Relaxed structures: Sc2InAlO6

One point defect at a time was put into Sc2InAlO6: O interstitial; H interstitial. The perfect cell has 40 atoms. Its lattice was held, and the atoms relaxed.

A neutral O interstitial in Sc2InAlO6 (R3), 40-atom cell, relaxed in r2SCAN (VASP):
41
Lattice="0 6.0723 4.6218 -5.2588 -3.0361 4.6218 5.2588 -3.0361 4.6218" pbc="T T T"
Sc 0.019 -0.044 1.885
O -0.604 -1.392 3.522
O 1.51 0.069 3.525
O -0.812 1.189 3.496
In 2.672 -1.545 4.183
In -0.017 3.01 4.202
In -2.539 -1.664 4.312
Al 0.031 -0.038 4.83
O 3.421 -3.034 5.633
O 0.688 1.487 5.742
O -1.688 3.163 5.739
O 0.964 4.343 5.742
O -1.959 -3.133 5.791
O -4.271 -1.381 5.766
O 0.992 -1.386 5.766
O -1.6 -0.25 5.79
O 3.59 -0.175 5.778
Sc -0.018 -3.064 6.444
Sc -2.65 1.458 6.461
Sc 2.628 1.531 6.507
Sc -2.62 -1.546 7.238
Sc 2.664 -1.499 7.163
Sc -0.01 2.99 7.168
O 1.83 -3.356 7.571
O -0.57 -4.315 8.149
O -0.825 -1.824 8.146
O -3.286 0.133 8.131
O 1.979 0.21 8.093
O -1.162 1.587 8.106
O 4.116 1.602 8.115
O -3.457 2.691 8.139
O 1.798 2.755 8.101
O 1.567 -2.444 8.735
In 0.013 -0.021 8.831
Al -2.644 1.446 9.429
Al 2.641 1.506 9.413
Al -0.049 -3.03 9.556
O 0.959 1.337 10.31
O -1.661 0.164 10.385
O 0.594 -1.508 10.52
Sc 0.017 0.007 11.848

A neutral O interstitial in Sc2InAlO6 (R3), 40-atom cell, relaxed in PBEsol (VASP):
41
Lattice="0 6.06 4.6039 -5.2481 -3.03 4.6039 5.2481 -3.03 4.6039" pbc="T T T"
Sc 0.02 -0.044 1.874
O -0.596 -1.391 3.502
O 1.507 0.072 3.507
O -0.812 1.182 3.478
In 2.667 -1.541 4.162
In -0.019 3.004 4.179
In -2.529 -1.669 4.289
Al 0.031 -0.038 4.813
O 3.417 -3.021 5.621
O -4.258 -1.385 5.746
O 0.69 1.489 5.727
O -1.684 3.15 5.724
O 0.954 4.334 5.726
O -1.953 -3.128 5.778
O 0.992 -1.388 5.752
O -1.603 -0.252 5.773
O 3.576 -0.173 5.765
Sc -0.018 -3.056 6.416
Sc -2.646 1.452 6.427
Sc 2.621 1.528 6.479
Sc 2.657 -1.496 7.137
Sc -0.011 2.982 7.137
Sc -2.616 -1.543 7.207
O 1.824 -3.339 7.55
O -0.564 -4.308 8.113
O -0.827 -1.825 8.109
O -3.278 0.13 8.092
O 1.976 0.213 8.058
O -1.162 1.585 8.068
O 4.107 1.605 8.079
O -3.454 2.679 8.099
O 1.791 2.749 8.066
O 1.567 -2.419 8.708
In 0.012 -0.022 8.79
Al -2.639 1.44 9.393
Al 2.635 1.505 9.381
Al -0.049 -3.025 9.52
O 0.952 1.338 10.283
O -1.653 0.156 10.352
O 0.598 -1.5 10.485
Sc 0.016 0.009 11.801

A neutral H interstitial in Sc2InAlO6 (R3), 40-atom cell, relaxed in r2SCAN (VASP):
41
Lattice="0 6.0723 4.6218 -5.2588 -3.0361 4.6218 5.2588 -3.0361 4.6218" pbc="T T T"
Sc 0.008 -0.012 1.92
O -0.64 -1.335 3.562
O 1.479 0.106 3.567
O -0.829 1.217 3.552
In 2.657 -1.516 4.218
In 0.011 3.021 4.247
In -2.611 -1.532 4.308
Al 0.003 -0.002 4.867
O -2 -3.036 5.816
O 3.366 -3.037 5.755
O -4.296 -1.346 5.811
O 0.965 -1.347 5.812
O -1.638 -0.167 5.833
O 3.616 -0.181 5.77
O 0.683 1.504 5.806
O -1.629 3.226 5.77
O 0.974 4.395 5.791
Sc 2.634 1.509 6.497
Sc -2.622 1.554 6.541
Sc -0.104 -2.952 6.563
H 1.747 -4.327 6.713
Sc -2.688 -1.496 7.25
Sc 2.654 -1.516 7.207
Sc 0.01 3.047 7.229
O -0.617 -4.409 8.135
O 1.498 -2.951 8.137
O 4.161 1.625 8.128
O -3.51 2.783 8.146
O -0.903 -1.904 8.16
O -3.269 0.197 8.182
O 2.097 0.19 8.153
O -1.209 1.752 8.183
O 1.812 2.735 8.166
In -0.021 -0.026 8.669
Al 2.745 1.53 9.372
Al 0.011 -3.056 9.48
Al -2.643 1.525 9.479
O 0.709 -1.542 10.397
O -1.676 0.193 10.418
O 1.206 1.477 10.559
Sc -0.028 -0.043 11.773

A neutral H interstitial in Sc2InAlO6 (R3), 40-atom cell, relaxed in PBEsol (VASP):
41
Lattice="0 6.06 4.6039 -5.2481 -3.03 4.6039 5.2481 -3.03 4.6039" pbc="T T T"
Sc 0.009 -0.014 1.91
O -0.631 -1.337 3.546
O 1.475 0.11 3.549
O -0.833 1.209 3.535
In 2.654 -1.514 4.191
In 0.007 3.014 4.221
In -2.602 -1.537 4.284
Al 0.005 -0.003 4.852
O 3.362 -3.025 5.742
O -1.998 -3.03 5.802
O -4.285 -1.351 5.795
O 0.966 -1.351 5.797
O -1.64 -0.169 5.82
O 3.604 -0.178 5.754
O 0.686 1.504 5.792
O -1.624 3.21 5.756
O 0.965 4.383 5.776
Sc -0.111 -2.942 6.526
Sc -2.614 1.549 6.512
Sc 2.631 1.506 6.47
H 1.724 -4.252 6.718
Sc -2.685 -1.492 7.22
Sc 2.649 -1.513 7.173
Sc 0.012 3.038 7.197
O -0.608 -4.401 8.098
O 1.499 -2.951 8.091
O -0.902 -1.903 8.121
O -3.259 0.193 8.147
O 2.094 0.186 8.117
O 4.152 1.627 8.091
O -1.203 1.748 8.15
O 1.804 2.725 8.129
O -3.505 2.766 8.113
In -0.02 -0.026 8.625
Al 2.734 1.526 9.346
Al 0.013 -3.052 9.441
Al -2.64 1.517 9.444
O 0.716 -1.533 10.358
O -1.666 0.185 10.383
O 1.196 1.485 10.531
Sc -0.024 -0.043 11.722
